Relaxed structures: TiVGe

Films of TiVGe with (001) faces were cut to different thicknesses. Each has the bulk's composition, and bare surfaces. Indices refer to the conventional cell of the ordered crystal (I4/mmm). The in-plane lattice was held at the bulk's, and all atoms relaxed.

TiVGe (I4/mmm), relaxed in r2SCAN+D3(BJ):
{"group": "I4/mmm", "cell": {"a": 3.569, "c": 13.843}, "sites": [["Ge", "4e", 0, 0, 0.3646], ["Ti", "4e", 0, 0, 0.1758], ["V", "4c", 0, 0.5, 0]]}

The (001) surface of TiVGe (I4/mmm), 6.9 Å film, relaxed in r2SCAN:
6
Lattice="3.593 0 0 0 3.593 0 0 0 17.8717" pbc="T T F"
Ti 1.796 1.796 6.775
Ge 0 0 6.973
V 1.796 0 8.936
V 0 1.796 8.936
Ge 0 0 10.899
Ti 1.796 1.796 11.096

The (001) surface of TiVGe (I4/mmm), 6.9 Å film, relaxed in PBEsol:
6
Lattice="3.5626 0 0 0 3.5626 0 0 0 17.8717" pbc="T T F"
Ti 1.781 1.781 6.788
Ge 0 0 6.986
V 1.781 0 8.936
V 0 1.781 8.936
Ge 0 0 10.886
Ti 1.781 1.781 11.083

The (001) surface of TiVGe (I4/mmm), 6.9 Å film, relaxed in r2SCAN+D3(BJ):
6
Lattice="3.5697 0 0 0 3.5697 0 0 0 17.8717" pbc="T T F"
Ti 1.785 1.785 6.768
Ge 0 0 6.971
V 1.785 0 8.936
V 0 1.785 8.936
Ge 0 0 10.9
Ti 1.785 1.785 11.104

The (001) surface of TiVGe (I4/mmm), 13.8 Å film, relaxed in r2SCAN:
12
Lattice="3.593 0 0 0 3.593 0 0 0 24.7942" pbc="T T F"
Ti 1.796 1.796 6.775
Ge 0 0 6.987
V 1.796 0 8.935
V 0 1.796 8.935
Ge 0 0 10.828
Ti 1.796 1.796 11.323
Ti 0 0 13.471
Ge 1.796 1.796 13.966
V 1.796 0 15.859
V 0 1.796 15.859
Ge 1.796 1.796 17.808
Ti 0 0 18.019

The (001) surface of TiVGe (I4/mmm), 13.8 Å film, relaxed in PBEsol:
12
Lattice="3.5626 0 0 0 3.5626 0 0 0 24.7942" pbc="T T F"
Ti 1.781 1.781 6.8
Ge 0 0 7.012
V 1.781 0 8.954
V 0 1.781 8.954
Ge 0 0 10.834
Ti 1.781 1.781 11.337
Ti 0 0 13.457
Ge 1.781 1.781 13.96
V 1.781 0 15.841
V 0 1.781 15.841
Ge 1.781 1.781 17.782
Ti 0 0 17.994

The (001) surface of TiVGe (I4/mmm), 13.8 Å film, relaxed in r2SCAN+D3(BJ):
12
Lattice="3.5697 0 0 0 3.5697 0 0 0 24.7942" pbc="T T F"
Ti 1.785 1.785 6.78
Ge 0 0 7
V 1.785 0 8.95
V 0 1.785 8.95
Ge 0 0 10.836
Ti 1.785 1.785 11.335
Ti 0 0 13.459
Ge 1.785 1.785 13.958
V 1.785 0 15.845
V 0 1.785 15.845
Ge 1.785 1.785 17.794
Ti 0 0 18.014

The (001) surface of TiVGe (I4/mmm), 20.8 Å film, relaxed in r2SCAN:
18
Lattice="3.593 0 0 0 3.593 0 0 0 31.7166" pbc="T T F"
Ti 1.796 1.796 6.764
Ge 0 0 6.975
V 1.796 0 8.922
V 0 1.796 8.922
Ge 0 0 10.813
Ti 1.796 1.796 11.321
Ti 0 0 13.441
Ge 1.796 1.796 13.972
V 1.796 0 15.858
V 0 1.796 15.858
Ge 1.796 1.796 17.745
Ti 0 0 18.276
Ti 1.796 1.796 20.395
Ge 0 0 20.904
V 1.796 0 22.795
V 0 1.796 22.795
Ge 0 0 24.741
Ti 1.796 1.796 24.953

The (001) surface of TiVGe (I4/mmm), 20.8 Å film, relaxed in PBEsol:
18
Lattice="3.5626 0 0 0 3.5626 0 0 0 31.7166" pbc="T T F"
Ti 1.781 1.781 6.808
Ge 0 0 7.017
V 1.781 0 8.956
V 0 1.781 8.956
Ge 0 0 10.836
Ti 1.781 1.781 11.355
Ti 0 0 13.446
Ge 1.781 1.781 13.982
V 1.781 0 15.858
V 0 1.781 15.858
Ge 1.781 1.781 17.735
Ti 0 0 18.271
Ti 1.781 1.781 20.361
Ge 0 0 20.881
V 1.781 0 22.76
V 0 1.781 22.76
Ge 0 0 24.699
Ti 1.781 1.781 24.909

The (001) surface of TiVGe (I4/mmm), 20.8 Å film, relaxed in r2SCAN+D3(BJ):
18
Lattice="3.5697 0 0 0 3.5697 0 0 0 31.7166" pbc="T T F"
Ti 1.785 1.785 6.785
Ge 0 0 7.004
V 1.785 0 8.952
V 0 1.785 8.952
Ge 0 0 10.837
Ti 1.785 1.785 11.35
Ti 0 0 13.446
Ge 1.785 1.785 13.979
V 1.785 0 15.858
V 0 1.785 15.858
Ge 1.785 1.785 17.738
Ti 0 0 18.271
Ti 1.785 1.785 20.367
Ge 0 0 20.88
V 1.785 0 22.765
V 0 1.785 22.765
Ge 0 0 24.712
Ti 1.785 1.785 24.932
